Relaxed structures: BaP3

Biaxial strain was applied to BaP3 in the (100) plane. Positive strain is tensile. The atoms and the rest of the lattice relaxed, so that the only stress is the imposed one.

BaP3 (C2/m), +1% biaxial strain in the (100) plane, relaxed in r2SCAN (VASP):
{"group": "C2/m", "cell": {"a": 11.673, "b": 7.771, "c": 4.825, "beta": 112.72}, "sites": [["Ba", "4i", 0.1729, 0, 0.3176], ["P", "4i", 0.0911, 0.5, 0.9749], ["P", "8j", 0.0832, 0.2698, 0.7088]]}

BaP3 (C2/m), +1% biaxial strain in the (100) plane, relaxed in PBEsol (Quantum ESPRESSO):
{"group": "C2/m", "cell": {"a": 11.453, "b": 7.696, "c": 4.768, "beta": 113.16}, "sites": [["Ba", "4i", 0.1714, 0, 0.3181], ["P", "4i", 0.0947, 0.5, 0.9848], ["P", "8j", 0.0859, 0.267, 0.7127]]}

BaP3 (C2/m), +2% biaxial strain in the (100) plane, relaxed in r2SCAN (VASP):
{"group": "C2/m", "cell": {"a": 11.597, "b": 7.848, "c": 4.873, "beta": 112.96}, "sites": [["Ba", "4i", 0.1726, 0, 0.3214], ["P", "4i", 0.0913, 0.5, 0.9728], ["P", "8j", 0.0835, 0.2714, 0.7092]]}

BaP3 (C2/m), +2% biaxial strain in the (100) plane, relaxed in PBEsol (Quantum ESPRESSO):
{"group": "C2/m", "cell": {"a": 11.377, "b": 7.773, "c": 4.816, "beta": 113.48}, "sites": [["Ba", "4i", 0.171, 0, 0.3217], ["P", "4i", 0.0949, 0.5, 0.9822], ["P", "8j", 0.0864, 0.2684, 0.7136]]}

BaP3 (C2/m), +3% biaxial strain in the (100) plane, relaxed in r2SCAN (VASP):
{"group": "C2/m", "cell": {"a": 11.521, "b": 7.925, "c": 4.921, "beta": 113.16}, "sites": [["Ba", "4i", 0.1724, 0, 0.3259], ["P", "4i", 0.0916, 0.5, 0.9707], ["P", "8j", 0.0838, 0.2731, 0.7095]]}

BaP3 (C2/m), +3% biaxial strain in the (100) plane, relaxed in PBEsol (Quantum ESPRESSO):
{"group": "C2/m", "cell": {"a": 11.299, "b": 7.849, "c": 4.863, "beta": 113.76}, "sites": [["Ba", "4i", 0.1708, 0, 0.3257], ["P", "4i", 0.0952, 0.5, 0.9796], ["P", "8j", 0.0868, 0.2699, 0.7143]]}

BaP3 (C2/m), +3% biaxial strain in the (100) plane, other dimensions held, relaxed in r2SCAN (VASP):
{"group": "C2/m", "cell": {"a": 11.801, "b": 7.925, "c": 4.921, "beta": 113.05}, "sites": [["Ba", "4i", 0.1738, 0, 0.3226], ["P", "4i", 0.0899, 0.5, 0.97], ["P", "8j", 0.0823, 0.273, 0.7081]]}

BaP3 (C2/m), +3% biaxial strain in the (100) plane, other dimensions held, relaxed in PBEsol (Quantum ESPRESSO):
{"group": "C2/m", "cell": {"a": 11.584, "b": 7.849, "c": 4.863, "beta": 113.42}, "sites": [["Ba", "4i", 0.1724, 0, 0.3233], ["P", "4i", 0.0932, 0.5, 0.9785], ["P", "8j", 0.0849, 0.2699, 0.712]]}
